Relaxed structures: La2Ni2Ag

Films of La2Ni2Ag with (101) faces were cut to different thicknesses. Each has the bulk's composition, and bare surfaces. Indices refer to the conventional cell of the ordered crystal (P4/mbm). The in-plane lattice was held at the bulk's, and all atoms relaxed.

La2Ni2Ag (P4/mbm), relaxed in PBEsol:
{"group": "P4/mbm", "cell": {"a": 7.376, "c": 3.808}, "sites": [["Ag", "2b", 0, 0, 0.5], ["La", "4g", 0.1774, 0.6774, 0], ["Ni", "4h", 0.1197, 0.3803, 0.5]]}

The (101) surface of La2Ni2Ag (P4/mbm), 6.8 Å film, relaxed in r2SCAN:
20
Lattice="7.5272 0 0 0 8.4462 0 0 0 19.2704" pbc="T T F"
La 5.637 1.622 6.615
Ni 3.026 6.93 7.181
Ag 0.461 7.704 7.167
Ni 3.6 0.745 7.49
La 1.523 4.253 7.661
La 5.203 5.719 8.221
Ni 1.324 1.679 8.296
Ni 6.792 3.13 8.856
Ag 3.896 2.812 9.017
La 2.411 7.759 9.568
La 6.175 0.473 9.702
Ag 0.132 5.42 10.253
Ni 3.029 5.103 10.415
La 1.439 2.513 11.049
Ni 5.088 6.553 10.975
La 5.286 3.98 11.61
Ni 7.363 7.487 11.78
Ag 4.224 0.529 12.104
Ni 6.79 1.302 12.09
La 1.873 6.61 12.655

The (101) surface of La2Ni2Ag (P4/mbm), 6.8 Å film, relaxed in PBEsol:
20
Lattice="7.3766 0 0 0 8.3015 0 0 0 19.2704" pbc="T T F"
La 5.639 1.637 6.666
Ni 2.915 6.74 7.176
Ag 0.408 7.531 7.222
Ni 3.584 0.664 7.513
La 1.492 4.221 7.676
La 5.088 5.613 8.236
Ni 1.279 1.64 8.283
Ni 6.634 3.085 8.929
Ag 3.818 2.734 9.01
La 2.337 7.659 9.582
La 6.025 0.433 9.689
Ni 2.946 5.007 10.342
Ag 0.13 5.357 10.261
La 1.4 2.479 11.034
Ni 4.968 6.451 10.987
La 5.18 3.871 11.595
Ni 7.273 7.428 11.757
Ag 4.096 0.56 12.049
Ni 6.603 1.352 12.094
La 1.951 6.455 12.605

The (101) surface of La2Ni2Ag (P4/mbm), 8.5 Å film, relaxed in r2SCAN:
25
Lattice="7.5272 0 0 0 8.4462 0 0 0 20.9608" pbc="T T F"
La 6.088 1.774 6.611
Ni 2.526 0.483 7.238
Ag 0.116 7.648 7.419
La 1.289 4.455 7.698
Ni 4.767 8.401 7.669
Ni 0.856 1.749 8.195
La 5.138 5.562 8.22
Ag 3.734 2.476 8.635
Ni 6.618 3.316 8.919
La 2.458 7.828 9.536
Ni 2.868 5.003 9.924
La 6.204 0.393 10.026
Ag 0 5.784 10.48
La 1.324 2.729 10.934
Ni 4.66 6.565 11.037
La 5.069 3.74 11.424
Ni 0.909 8.252 12.041
Ag 3.793 0.646 12.325
La 2.389 6.006 12.741
Ni 6.671 1.373 12.766
Ni 2.76 3.167 13.292
La 6.239 7.113 13.263
Ag 7.412 3.921 13.542
Ni 5.001 2.639 13.723
La 1.439 1.349 14.349

The (101) surface of La2Ni2Ag (P4/mbm), 8.5 Å film, relaxed in PBEsol:
25
Lattice="7.3766 0 0 0 8.3015 0 0 0 20.9608" pbc="T T F"
La 5.991 1.831 6.639
Ni 2.5 0.45 7.233
Ag 0.09 7.546 7.446
La 1.283 4.428 7.709
Ni 4.737 8.244 7.681
Ni 0.868 1.758 8.204
La 5.023 5.477 8.234
Ag 3.664 2.443 8.645
Ni 6.473 3.285 8.978
La 2.423 7.715 9.536
Ni 2.78 4.922 9.946
La 6.077 0.411 10.032
Ag 0 5.685 10.48
La 1.3 2.658 10.929
Ni 4.596 6.448 11.015
La 4.954 3.655 11.424
Ni 0.904 8.085 11.983
Ag 3.713 0.626 12.316
La 2.354 5.893 12.727
Ni 6.509 1.311 12.757
Ni 2.64 3.126 13.28
La 6.094 6.943 13.252
Ag 7.287 3.825 13.515
Ni 4.876 2.618 13.728
La 1.386 1.238 14.321

The (101) surface of La2Ni2Ag (P4/mbm), 10.1 Å film, relaxed in r2SCAN:
30
Lattice="7.5272 0 0 0 8.4462 0 0 0 22.6513" pbc="T T F"
La 5.992 1.503 6.599
Ni 2.819 6.848 7.19
Ag 0.308 7.45 7.429
Ni 4.224 0.254 7.644
La 1.402 4.266 7.593
La 5.088 5.598 7.982
Ni 0.921 1.522 8.311
Ag 3.782 2.542 8.788
Ni 6.676 3.113 8.812
La 2.447 7.862 9.64
La 6.187 0.409 9.947
Ni 2.852 4.976 9.906
Ag 0.008 5.634 10.175
Ni 4.854 6.323 10.64
La 1.366 2.758 11.104
La 5.13 3.7 11.547
Ni 1.09 0.135 12.012
Ag 3.772 0.824 12.477
Ni 6.615 1.482 12.746
La 2.424 6.049 12.704
La 6.211 7.042 13.011
Ni 2.913 3.345 13.839
Ag 0.019 3.916 13.863
Ni 4.685 4.936 14.34
La 1.325 0.86 14.669
Ni 0.46 6.204 15.008
La 5.165 2.192 15.058
Ag 4.072 7.454 15.222
Ni 6.582 8.057 15.462
La 2.228 4.955 16.052

The (101) surface of La2Ni2Ag (P4/mbm), 10.1 Å film, relaxed in PBEsol:
30
Lattice="7.3766 0 0 0 8.3015 0 0 0 22.6513" pbc="T T F"
La 5.949 1.576 6.683
Ni 2.703 6.726 7.238
Ag 0.213 7.332 7.538
La 1.367 4.225 7.585
Ni 4.217 0.189 7.679
La 4.974 5.467 8.01
Ni 0.993 1.534 8.307
Ag 3.694 2.486 8.803
Ni 6.543 3.1 8.918
La 2.405 7.763 9.661
Ni 2.784 4.894 9.87
La 6.048 0.421 9.989
Ag 0.007 5.569 10.162
Ni 4.729 6.256 10.655
La 1.32 2.721 11.099
La 5.009 3.626 11.553
Ni 1.041 0.091 11.996
Ag 3.696 0.778 12.489
La 2.36 5.926 12.662
Ni 6.473 1.453 12.781
La 6.094 6.886 12.99
Ni 2.855 3.247 13.734
Ag 0.005 3.861 13.848
Ni 4.681 4.814 14.344
La 1.286 0.88 14.641
Ni 0.529 6.159 14.972
La 5.055 2.123 15.066
Ag 3.901 7.317 15.114
Ni 6.392 7.923 15.413
La 2.261 4.771 15.968

The (101) surface of La2Ni2Ag (P4/mbm), 11.8 Å film, relaxed in r2SCAN:
35
Lattice="7.5272 0 0 0 8.4462 0 0 0 24.3418" pbc="T T F"
La 5.978 1.563 6.57
Ni 2.84 6.885 7.087
Ag 0.306 7.507 7.323
Ni 4.221 0.274 7.614
La 1.361 4.352 7.638
La 5.084 5.621 8.085
Ni 0.939 1.592 8.257
Ag 3.747 2.537 8.78
Ni 6.627 3.119 8.788
La 2.395 7.808 9.553
La 6.167 0.347 9.885
Ni 2.871 4.92 9.948
Ag 0.001 5.74 10.359
Ni 4.705 6.45 10.838
La 1.316 2.777 11.044
La 5.121 3.769 11.498
Ni 0.923 8.378 11.89
Ag 3.764 0.674 12.171
Ni 6.604 1.415 12.452
La 2.406 6.025 12.844
La 6.212 7.017 13.297
Ni 2.823 3.343 13.503
Ag 7.526 4.054 13.983
Ni 4.656 4.873 14.393
La 1.361 1.001 14.457
La 5.132 1.986 14.789
Ni 0.901 6.675 15.554
Ag 3.78 7.257 15.562
Ni 6.589 8.202 16.085
La 2.444 4.172 16.257
Ni 3.306 1.074 16.728
La 6.166 5.441 16.704
Ag 7.221 2.287 17.019
Ni 4.687 2.909 17.254
La 1.549 8.231 17.772

The (101) surface of La2Ni2Ag (P4/mbm), 11.8 Å film, relaxed in PBEsol:
35
Lattice="7.3766 0 0 0 8.3015 0 0 0 24.3418" pbc="T T F"
La 5.958 1.693 6.653
Ni 2.733 6.804 7.119
Ag 0.206 7.417 7.415
Ni 4.245 0.246 7.642
La 1.354 4.356 7.658
La 4.982 5.538 8.14
Ni 0.975 1.623 8.263
Ag 3.689 2.511 8.806
Ni 6.512 3.171 8.924
La 2.357 7.734 9.557
La 6.039 0.393 9.919
Ni 2.814 4.88 9.957
Ag 0.011 5.682 10.369
Ni 4.602 6.411 10.88
La 1.295 2.736 11.043
La 5.019 3.713 11.524
Ni 0.867 8.166 11.841
Ag 3.688 0.662 12.171
Ni 6.51 1.46 12.501
La 2.358 5.913 12.818
La 6.082 6.89 13.298
Ni 2.774 3.215 13.462
Ag 7.366 3.944 13.972
La 1.337 0.931 14.423
Ni 4.563 4.746 14.384
La 5.019 1.892 14.785
Ni 0.864 6.455 15.418
Ag 3.688 7.115 15.536
Ni 6.402 8.003 16.079
La 2.394 4.088 16.202
Ni 3.132 1.078 16.7
La 6.022 5.27 16.684
Ag 7.171 2.209 16.927
Ni 4.644 2.822 17.223
La 1.418 7.933 17.689
